Relaxed structures: Nb8Mo

Films of Nb8Mo were cut with (100) or (110) faces. Each has the bulk's composition, and bare surfaces. The in-plane lattice was held at the bulk's, and all atoms relaxed.

The (100) surface of Nb8Mo (I4/mmm), 9.8 Å film, relaxed in r2SCAN:
18
Lattice="9.8722 0 0 0 3.2725 0 0 0 21.1494" pbc="T T F"
Nb 3.446 0 6.61
Nb 6.426 0 6.61
Nb 0 0 6.656
Nb 1.664 1.636 8.07
Mo 4.936 1.636 8.112
Nb 8.208 1.636 8.07
Nb 0 0 9.697
Nb 3.308 0 9.69
Nb 6.564 0 9.69
Nb 1.628 1.636 11.46
Nb 4.936 1.636 11.453
Nb 8.244 1.636 11.46
Mo 0 0 13.037
Nb 3.272 0 13.079
Nb 6.6 0 13.079
Nb 1.49 1.636 14.539
Nb 4.936 1.636 14.494
Nb 8.382 1.636 14.539

The (100) surface of Nb8Mo (I4/mmm), 9.8 Å film, relaxed in PBEsol:
18
Lattice="9.773 0 0 0 3.2468 0 0 0 21.1494" pbc="T T F"
Nb 3.426 0 6.627
Nb 6.347 0 6.627
Nb 0 0 6.687
Nb 1.649 1.623 8.092
Mo 4.886 1.623 8.142
Nb 8.124 1.623 8.092
Nb 0 0 9.71
Nb 3.272 0 9.696
Nb 6.5 0 9.696
Nb 4.886 1.623 11.439
Nb 1.614 1.623 11.453
Nb 8.159 1.623 11.453
Mo 0 0 13.007
Nb 3.237 0 13.058
Nb 6.536 0 13.058
Nb 1.46 1.623 14.523
Nb 4.886 1.623 14.463
Nb 8.312 1.623 14.523

The (110) surface of Nb8Mo (I4/mmm), 13.8 Å film, relaxed in r2SCAN:
18
Lattice="7.1699 0.003 0 -0.7481 3.1858 0 0 0 24.5158" pbc="T T F"
Nb 4.496 1.056 6.521
Nb 1.926 2.133 6.521
Nb 0 0 6.607
Nb 2.229 0.523 8.773
Mo -0.374 1.593 8.767
Nb 4.193 2.665 8.773
Nb 0 0 11.049
Nb 4.532 1.064 11.106
Nb 1.89 2.125 11.106
Nb 2.264 0.532 13.41
Nb 4.158 2.657 13.41
Nb -0.374 1.593 13.467
Mo 0 0 15.749
Nb 4.567 1.073 15.743
Nb 1.855 2.116 15.743
Nb -0.374 1.593 17.909
Nb 2.3 0.54 17.994
Nb 4.122 2.649 17.994

The (110) surface of Nb8Mo (I4/mmm), 13.8 Å film, relaxed in PBEsol:
18
Lattice="7.0986 -0.0006 0 -0.7423 3.1608 0 0 0 24.5158" pbc="T T F"
Nb 0 0 6.633
Nb 4.464 1.048 6.571
Nb 1.893 2.112 6.571
Nb 2.209 0.519 8.802
Mo -0.371 1.58 8.793
Nb 4.148 2.642 8.802
Nb 0 0 11.065
Nb 4.49 1.054 11.112
Nb 1.867 2.106 11.112
Nb 2.238 0.526 13.404
Nb 4.118 2.635 13.404
Nb -0.371 1.58 13.451
Mo 0 0 15.723
Nb 4.519 1.061 15.714
Nb 1.838 2.099 15.714
Nb 2.264 0.532 17.945
Nb -0.371 1.58 17.883
Nb 4.092 2.629 17.945
